Relaxed structures: GeTe

In GeTe, every Ge atom was replaced by Sn or Pb. Each began in the structure of GeTe, and the atoms and the lattice relaxed within its symmetry.

SnTe (Fm-3m), held on the lattice of GeTe, relaxed in PBE:
{"group": "Fm-3m", "cell": {"a": 6.015}, "sites": [["Sn", "4a", 0, 0, 0], ["Te", "4b", 0, 0, 0.5]]}
